Relaxed structures: CaAu4Ag2

One point defect at a time was put into CaAu4Ag2: Au vacancy; Ag interstitial. The perfect cell has 28 atoms. Its lattice was held, and the atoms relaxed.

CaAu4Ag2 (I4/mmm), relaxed in r2SCAN+D3(BJ):
{"group": "I4/mmm", "cell": {"a": 7.086, "c": 5.341}, "sites": [["Ag", "4d", 0, 0.5, 0.25], ["Au", "8h", 0.1973, 0.1973, 0.5], ["Ca", "2a", 0, 0, 0]]}

A neutral Au vacancy in CaAu4Ag2 (I4/mmm), 28-atom cell, relaxed in r2SCAN:
{"group": "Imm2", "cell": {"a": 10.097, "b": 10.749, "c": 10.097}, "sites": [["Ag", "8e", 0.2439, 0.125, 0.2508], ["Ag", "8e", 0.2492, 0.1248, 0.7499], ["Au", "2a", 0, 0, 0.697], ["Au", "2b", 0, 0.5, 0.3074], ["Au", "2b", 0, 0.5, 0.6981], ["Au", "4c", 0.1904, 0, 0.493], ["Au", "4c", 0.1992, 0.5, 0.5024], ["Au", "4d", 0, 0.2502, 0.804], ["Au", "4d", 0, 0.2534, 0.1926], ["Au", "8e", 0.1995, 0.2517, 0.9998], ["Ca", "2a", 0, 0, 0.0125], ["Ca", "2b", 0, 0.5, 0.9991], ["Ca", "4d", 0, 0.2505, 0.4986]]}

A neutral Au vacancy in CaAu4Ag2 (I4/mmm), 28-atom cell, relaxed in PBEsol:
{"group": "Imm2", "cell": {"a": 9.975, "b": 10.666, "c": 9.975}, "sites": [["Ag", "8e", 0.2449, 0.125, 0.2503], ["Ag", "8e", 0.2492, 0.1248, 0.7492], ["Au", "2a", 0, 0, 0.6986], ["Au", "2b", 0, 0.5, 0.3073], ["Au", "2b", 0, 0.5, 0.6977], ["Au", "4c", 0.1896, 0, 0.4928], ["Au", "4c", 0.1991, 0.5, 0.5016], ["Au", "4d", 0, 0.2498, 0.8039], ["Au", "4d", 0, 0.254, 0.1933], ["Au", "8e", 0.199, 0.2516, 0.9995], ["Ca", "2a", 0, 0, 0.0166], ["Ca", "2b", 0, 0.5, 0.9996], ["Ca", "4d", 0, 0.2502, 0.4989]]}

A neutral Au vacancy in CaAu4Ag2 (I4/mmm), 28-atom cell, relaxed in r2SCAN+D3(BJ):
{"group": "Imm2", "cell": {"a": 10.021, "b": 10.683, "c": 10.021}, "sites": [["Ag", "8e", 0.2432, 0.1248, 0.2506], ["Ag", "8e", 0.2493, 0.1248, 0.7493], ["Au", "2a", 0, 0, 0.6994], ["Au", "2b", 0, 0.5, 0.3067], ["Au", "2b", 0, 0.5, 0.6984], ["Au", "4c", 0.1877, 0, 0.4923], ["Au", "4c", 0.1993, 0.5, 0.5019], ["Au", "4d", 0, 0.2506, 0.8036], ["Au", "4d", 0, 0.2521, 0.1934], ["Au", "8e", 0.1996, 0.252, 0.9996], ["Ca", "2a", 0, 0, 0.0154], ["Ca", "2b", 0, 0.5, 0.9995], ["Ca", "4d", 0, 0.2504, 0.4986]]}

A neutral Ag interstitial in CaAu4Ag2 (I4/mmm), 28-atom cell, relaxed in r2SCAN:
{"group": "I4mm", "cell": {"a": 10.097, "c": 10.749}, "sites": [["Ag", "2a", 0, 0, 0.3706], ["Ag", "8c", 0.2408, 0.2408, 0.6198], ["Ag", "8c", 0.2453, 0.2453, 0.369], ["Au", "8d", 0, 0.2076, 0.2169], ["Au", "8d", 0, 0.2091, 0.7733], ["Au", "8d", 0, 0.2723, 0.4858], ["Au", "8d", 0, 0.3396, 0.9979], ["Ca", "2a", 0, 0, 0.6054], ["Ca", "2a", 0, 0, 0.9954], ["Ca", "4b", 0, 0.5, 0.2425]]}

A neutral Ag interstitial in CaAu4Ag2 (I4/mmm), 28-atom cell, relaxed in PBEsol:
{"group": "I4mm", "cell": {"a": 9.975, "c": 10.666}, "sites": [["Ag", "2a", 0, 0, 0.3727], ["Ag", "8c", 0.2417, 0.2417, 0.6195], ["Ag", "8c", 0.2457, 0.2457, 0.3688], ["Au", "8d", 0, 0.2073, 0.2182], ["Au", "8d", 0, 0.2094, 0.7716], ["Au", "8d", 0, 0.2717, 0.4862], ["Au", "8d", 0, 0.339, 0.9977], ["Ca", "2a", 0, 0, 0.6056], ["Ca", "2a", 0, 0, 0.995], ["Ca", "4b", 0, 0.5, 0.2427]]}

A neutral Ag interstitial in CaAu4Ag2 (I4/mmm), 28-atom cell, relaxed in r2SCAN+D3(BJ):
{"group": "I4mm", "cell": {"a": 10.021, "c": 10.683}, "sites": [["Ag", "2a", 0, 0, 0.3719], ["Ag", "8c", 0.2414, 0.2414, 0.6197], ["Ag", "8c", 0.2456, 0.2456, 0.369], ["Au", "8d", 0, 0.2077, 0.2175], ["Au", "8d", 0, 0.2098, 0.7722], ["Au", "8d", 0, 0.2717, 0.4865], ["Au", "8d", 0, 0.3394, 0.9976], ["Ca", "2a", 0, 0, 0.6058], ["Ca", "2a", 0, 0, 0.995], ["Ca", "4b", 0, 0.5, 0.2424]]}
